Trigonal Li3AgCr2F12 from first principles

The starting structure is that of Li2MnF6 (P-3), with Mn replaced by Cr, and the Li on one of its sites replaced by Ag.

VASP relaxed the atoms and the lattice in PBE+U, with PBE PAW potentials (Li_sv, F, Cr_pv, Ag), a 520 eV cutoff, Gaussian smearing of 0.05 eV, U = 3.7 eV on Cr d and 5×5×3 k-points along the computed cell's own vectors. r2SCAN was run once at that geometry, with no U, from the same starting spins. Its potential for Cr has the 3p shell in the core. The spins are collinear and spin–orbit coupling is left out, so no moment has an orbital part. An atom's moment is the part within a sphere round it, so the atoms' moments needn't add up to the cell's. In a test, such moments on V to Ni lay typically 0.2 to 0.4 μB from measured ordered moments. In a test, a search of spin orders like the one below ended with antiparallel spins for three in four known antiferromagnets, and with parallel ones for seven in eight ferromagnets.

Computing times, on virtual CPUs of a shared server
Method | k-points | Work | Runs | Total CPU time
PBE+U (VASP) | 5×5×3 | 1 cell of 18 atoms, relaxed | 4 | 47 min
r2SCAN (VASP) | 5×5×3 | 1 cell of 18 atoms, fixed geometry | 1 | 62 min
A total includes any relaxation, mostly from another method's geometry, and further runs for band edges, spin states, other properties or references, whose cells and meshes can differ.

The PBE+U formation energy is against the pure elements, each relaxed by the same method but with no U on Cr. It includes the fitted corrections of Wang et al. (2021) that the Materials Project uses: −0.462 eV for each F and −1.999 eV for each Cr. In a test on known compounds, such values lay typically 0.05 eV per atom from measured enthalpies, and over 0.18 in one case of ten. It doesn't show whether the crystal is stable against other compounds.

The crystal is trigonal, P-3 (No. 147), with a = 5.120 Å, c = 9.690 Å. These and the sites are of the conventional cell, and the computed one has 18 atoms.

Element | Site | Position | Spin moment in PBE+U (μB) | Spin moment in r2SCAN (μB)
Li | 2d | 1/3, 2/3, 0.2754 | 0.00 | 0.00
Li | 1b | 0, 0, 1/2 | 0.00 | 0.00
F | 6g | 0.0346, 0.3578, 0.6239 | −0.01 | 0.00
F | 6g | 0.3836, 0.0201, 0.1600 | −0.01 | −0.01
Cr | 2d | 2/3, 1/3, 0.2695 | 2.06 | 2.06
Ag | 1a | 0, 0, 0 | −0.07 | −0.15

Property | Method and value
Net spin moment of the 18-atom cell | PBE+U gives 4.00 μB, r2SCAN gives 4.00 μB
Formation energy | PBE+U gives −2.737 eV/atom
Volume | PBE+U gives 12.22 Å³ per atom

In PBE+U the state given has parallel spins, and a gap at the computed k-points. Its spins started with sizes of 4 μB on Cr. The crystal was first relaxed from a start with parallel spins, and one other pattern of signs was then tried at that geometry. The first state is the one given. The other had antiparallel spins that cancel, and lay within 1 meV per atom of Cr of it, above or below. So small a difference leaves the true order open. The relaxation kept the symmetry of the atoms and their starting spins. Any distortions of under 0.02 Å were then averaged out.